Relaxed structures: Sc4SbBi3

Films of Sc4SbBi3 were cut with (010) or (110) faces. Each has the bulk's composition, and bare surfaces. Indices refer to the conventional cell of the ordered crystal (P2/c). On the cubic axes of the simpler crystal in which Sb and Bi aren't told apart, (010) is of the type {110} and (110) is of the type {210}. The in-plane lattice was held at the bulk's, and all atoms relaxed.

Sc4SbBi3 (P2/c), relaxed in r2SCAN+SOC:
{"group": "P2/c", "cell": {"a": 7.313, "b": 8.442, "c": 7.311, "beta": 109.46}, "sites": [["Bi", "2e", 0, 0.125, 0.25], ["Bi", "2e", 0, 0.3751, 0.75], ["Bi", "2f", 0.5, 0.1251, 0.75], ["Sb", "2f", 0.5, 0.3752, 0.25], ["Sc", "4g", 0.252, 0.128, 0.003], ["Sc", "4g", 0.2553, 0.3779, 0.4995]]}

The (010) surface of Sc4SbBi3 (P2/c), 8.3 Å film, relaxed in r2SCAN:
16
Lattice="7.325 -0.0011 0 -2.4408 6.9084 0 0 0 19.2569" pbc="T T F"
Bi 5.494 -0.001 6.242
Bi 0.611 3.454 6.216
Sc 3.075 1.744 6.787
Sc 5.472 5.162 6.787
Sc -0.617 1.764 8.375
Sc 1.839 5.144 8.375
Bi 1.831 0 8.686
Sb 4.273 3.453 8.687
Bi 5.494 -0.001 10.571
Sb 0.611 3.454 10.569
Sc 3.045 1.763 10.881
Sc 5.501 5.144 10.881
Sc -0.588 1.745 12.47
Sc 1.81 5.163 12.47
Bi 1.831 0 13.015
Bi 4.273 3.453 13.041

The (010) surface of Sc4SbBi3 (P2/c), 8.3 Å film, relaxed in PBEsol:
16
Lattice="7.2353 0 0 -2.4099 6.825 0 0 0 19.2569" pbc="T T F"
Bi 5.427 0 6.24
Bi 0.604 3.413 6.214
Sc 3.041 1.732 6.82
Sc 5.402 5.093 6.82
Sc -0.612 1.746 8.412
Sc 1.82 5.079 8.412
Bi 1.809 0 8.717
Sb 4.222 3.413 8.731
Bi 5.427 0 10.539
Sb 0.604 3.413 10.526
Sc 3.005 1.746 10.845
Sc 5.438 5.079 10.845
Sc -0.576 1.732 12.437
Sc 1.784 5.093 12.437
Bi 1.809 0 13.017
Bi 4.222 3.413 13.043

The (010) surface of Sc4SbBi3 (P2/c), 8.3 Å film, relaxed in r2SCAN+SOC:
16
Lattice="7.3113 -0.0002 0 -2.4354 6.8957 0 0 0 19.2569" pbc="T T F"
Bi 5.484 0 6.239
Bi 0.61 3.448 6.211
Sc 3.07 1.742 6.794
Sc 5.462 5.154 6.794
Sc -0.616 1.763 8.388
Sc 1.836 5.132 8.388
Bi 1.828 0 8.693
Sb 4.266 3.448 8.697
Bi 5.484 0 10.564
Sb 0.61 3.448 10.56
Sc 3.04 1.763 10.869
Sc 5.492 5.132 10.869
Sc -0.586 1.742 12.462
Sc 1.806 5.154 12.462
Bi 1.828 0 13.018
Bi 4.266 3.448 13.045

The (110) surface of Sc4SbBi3 (P2/c), 10.6 Å film, relaxed in r2SCAN:
32
Lattice="7.325 -0.0007 0 -2.4408 10.9108 0 0 0 22.3015" pbc="T T F"
Bi 5.575 4.023 6.267
Bi 0.664 9.524 6.254
Sc -0.434 6.723 6.722
Sc 4.46 1.267 6.777
Bi 1.944 5.661 7.713
Sb 6.788 0.223 7.794
Sc 0.465 3.015 7.993
Sc 2.884 8.549 7.972
Sc 4.34 4.553 8.985
Sc -0.551 10.087 8.972
Sb 3.003 1.914 9.142
Bi 5.431 7.377 9.121
Sc 5.481 0.805 10.435
Sc 0.594 6.268 10.46
Bi -0.646 3.547 10.617
Bi 1.785 9.005 10.608
Bi 3.085 5.151 11.684
Bi -1.787 10.604 11.693
Sc 1.845 2.43 11.841
Sc 4.283 7.892 11.866
Bi 4.333 1.32 13.181
Sb -0.564 6.784 13.16
Sc 5.424 4.144 13.317
Sc 0.549 9.522 13.329
Sc 6.88 0.148 14.329
Sc 1.974 5.683 14.309
Sb 2.976 8.474 14.507
Bi 0.495 3.037 14.588
Sc 5.304 7.43 15.525
Sc 2.873 1.975 15.579
Bi 4.189 4.674 16.034
Bi -0.665 10.085 16.048

The (110) surface of Sc4SbBi3 (P2/c), 10.6 Å film, relaxed in PBEsol:
32
Lattice="7.2353 0 0 -2.4099 10.7787 0 0 0 22.3015" pbc="T T F"
Bi 5.482 3.987 6.32
Bi 0.619 9.423 6.302
Sc 4.387 1.259 6.847
Sc -0.446 6.649 6.789
Bi 1.947 5.582 7.715
Sb 6.729 0.21 7.793
Sc 0.46 2.975 8.023
Sc 2.84 8.454 7.995
Sc 4.303 4.487 9.026
Sc -0.531 9.963 9.013
Sb 2.948 1.899 9.198
Bi 5.338 7.299 9.174
Sc 5.413 0.796 10.407
Sc 0.581 6.195 10.437
Bi -0.626 3.499 10.639
Bi 1.772 8.893 10.626
Bi 3.036 5.094 11.663
Bi -1.772 10.479 11.675
Sc 1.829 2.398 11.864
Sc 4.232 7.797 11.895
Bi 4.307 1.294 13.128
Sb -0.538 6.694 13.103
Sc 5.343 4.106 13.275
Sc 0.531 9.409 13.289
Sc 6.805 0.139 14.307
Sc 1.95 5.618 14.278
Sb 2.917 8.383 14.509
Bi 0.463 3.011 14.586
Sc 2.856 1.944 15.512
Sc 5.258 7.334 15.455
Bi 4.164 4.607 15.981
Bi -0.619 9.949 15.999

The (110) surface of Sc4SbBi3 (P2/c), 10.6 Å film, relaxed in r2SCAN+SOC:
32
Lattice="7.3113 -0.0002 0 -2.4354 10.8988 0 0 0 22.3015" pbc="T T F"
Bi 5.566 4.02 6.274
Bi 0.663 9.511 6.26
Sc -0.432 6.715 6.738
Sc 4.45 1.266 6.786
Bi 1.948 5.653 7.714
Sb 6.782 0.219 7.787
Sc 0.468 3.008 7.997
Sc 2.883 8.54 7.976
Sc 4.335 4.546 8.992
Sc -0.546 10.075 8.98
Sb 2.997 1.913 9.148
Bi 5.42 7.37 9.131
Sc 5.471 0.804 10.428
Sc 0.593 6.261 10.459
Bi -0.642 3.542 10.618
Bi 1.785 8.994 10.609
Bi 3.077 5.147 11.683
Bi -1.785 10.593 11.692
Sc 1.842 2.427 11.842
Sc 4.275 7.885 11.874
Bi 4.327 1.319 13.171
Sb -0.562 6.776 13.153
Sc 5.411 4.142 13.309
Sc 0.546 9.512 13.322
Sc 6.863 0.149 14.325
Sc 1.967 5.681 14.304
Sb 2.964 8.469 14.515
Bi 0.488 3.036 14.588
Sc 5.296 7.422 15.516
Sc 2.867 1.974 15.564
Bi 4.18 4.669 16.028
Bi -0.663 10.076 16.042
